Relaxed structures: CdZnSeTe

In CdZnSeTe, one Cd atom in 8 (next to 4 Te) was replaced by Ag or Bi. All runs used one cell of 32 atoms, in which the atoms and the lattice relaxed.

CdZnSeTe (P3m1), relaxed in PBEsol (GPAW):
{"group": "P3m1", "cell": {"a": 4.271, "c": 14.112}, "sites": [["Cd", "1a", 0, 0, 0.7301], ["Cd", "1c", "2/3", "1/3", 0.0116], ["Se", "1a", 0, 0, 0.4449], ["Se", "1c", "2/3", "1/3", 0.6659], ["Te", "1a", 0, 0, 0.9273], ["Te", "1c", "2/3", "1/3", 0.2079], ["Zn", "1a", 0, 0, 0.2714], ["Zn", "1c", "2/3", "1/3", 0.4928]]}

Ag substituting for Cd (next to 4 Te) in CdZnSeTe (P3m1), 1 in 8, spin-polarized, relaxed in PBEsol (GPAW):
{"group": "P3m1", "cell": {"a": 8.468, "c": 14.196}, "sites": [["Ag", "1a", 0, 0, 0.0184], ["Cd", "1c", "2/3", "1/3", 0.7307], ["Cd", "3d", 0.0045, 0.5023, 0.0119], ["Cd", "3d", 0.167, 0.334, 0.7311], ["Se", "1a", 0, 0, 0.665], ["Se", "1c", "2/3", "1/3", 0.4429], ["Se", "3d", 0.1669, 0.3337, 0.4446], ["Se", "3d", 0.5001, 0.0002, 0.6649], ["Te", "1a", 0, 0, 0.206], ["Te", "1c", "2/3", "1/3", 0.9273], ["Te", "3d", 0.0014, 0.5007, 0.2068], ["Te", "3d", 0.1613, 0.3225, 0.9271], ["Zn", "1a", 0, 0, 0.4928], ["Zn", "1c", "2/3", "1/3", 0.27], ["Zn", "3d", 0.165, 0.33, 0.2723], ["Zn", "3d", 0.5002, 0.0003, 0.4926]]}

Bi substituting for Cd (next to 4 Te) in CdZnSeTe (P3m1), 1 in 8, spin-polarized, relaxed in PBEsol (GPAW):
{"group": "P3m1", "cell": {"a": 8.545, "c": 14.361}, "sites": [["Bi", "1a", 0, 0, 0.0198], ["Cd", "1c", "2/3", "1/3", 0.7357], ["Cd", "3d", 0.0016, 0.5008, 0.0141], ["Cd", "3d", 0.1678, 0.3356, 0.7195], ["Se", "1a", 0, 0, 0.6608], ["Se", "1c", "2/3", "1/3", 0.4418], ["Se", "3d", 0.1693, 0.3385, 0.4487], ["Se", "3d", 0.5036, 0.0072, 0.6637], ["Te", "1a", 0, 0, 0.2347], ["Te", "1c", "2/3", "1/3", 0.931], ["Te", "3d", 0.0016, 0.5008, 0.2078], ["Te", "3d", 0.174, 0.348, 0.9168], ["Zn", "1a", 0, 0, 0.4872], ["Zn", "1c", "2/3", "1/3", 0.2711], ["Zn", "3d", 0.1705, 0.3411, 0.2785], ["Zn", "3d", 0.5013, 0.0026, 0.4925]]}
